Tetragonal EuRhAl4SiGe from first principles

This crystal was built from EuRhAl4Si2 (P4/mmm) by replacing 50% of the Si by Ge in an ordered pattern.

Method
VASP relaxed the cell in PBEsol, with PBE PAW potentials (Al, Si, Ge_d, Rh_pv, Eu), a 500 eV cutoff, Gaussian smearing of 0.1 eV. A copy was also relaxed with the machine-learned potential MACE-MPA-0.

Computing times, on virtual CPUs of a shared Intel Xeon server
Method | k-points | One run
PBEsol (VASP) | 5×5×5 | 3.4 min on 16 CPUs
r2SCAN (VASP) | 5×5×5 | 19 min on 4 CPUs
MACE-MPA-0 | n/a | under 1 s on 1 CPU
One run is the wall time to compute the 16-atom cell from scratch, at fixed geometry with those k-points, plus any analysis of its bands, orbitals and charges, which differs between methods.

PBEsol: Without U the 4f levels lie too near the Fermi level. Bulk EuRhAl4SiGe was computed with parallel spins. At its relaxed geometry under PBEsol, one antiparallel start ends within 15 meV per magnetic atom, so the true order is left open.

Structure
The crystal is tetragonal (I4/mmm). Its primitive cell in fractional coordinates:
a, b, c = 5.889, 5.889, 9.24 Å; α, β, γ = 108.58°, 108.58°, 90°
Al 0.4192 0.9192 0.3329
Al 0.9137 0.4137 0.3329
Al 0.5863 0.0863 0.6671
Al 0.0808 0.5808 0.6671
Al 0.9137 0.9192 0.3329
Al 0.4192 0.4137 0.3329
Al 0.0808 0.0863 0.6671
Al 0.5863 0.5808 0.6671
Ge 0.0716 0.5716 0.1433
Ge 0.4284 0.9284 0.8567
Si 0.5725 0.0725 0.1449
Si 0.9275 0.4275 0.8551
Rh 0.25 0.25 0.5
Rh 0.75 0.75 0.5
Eu 0 0 0
Eu 0.5 0.5 0

Properties
Method | Formation energy (eV/atom) | Spin moment per atom (μB) | Volume per atom (Å³) | Bulk modulus (GPa)
PBEsol | −0.621 | 0.85 | 17.88 | n/a
MACE-MPA-0 | −0.579 | n/a | 18.44 | 79

It has no band gap in PBEsol, and the states at the Fermi level are mainly Eu f.

Stability
At 0 K, MACE-MPA-0 finds no imaginary vibration in a supercell of 64 atoms.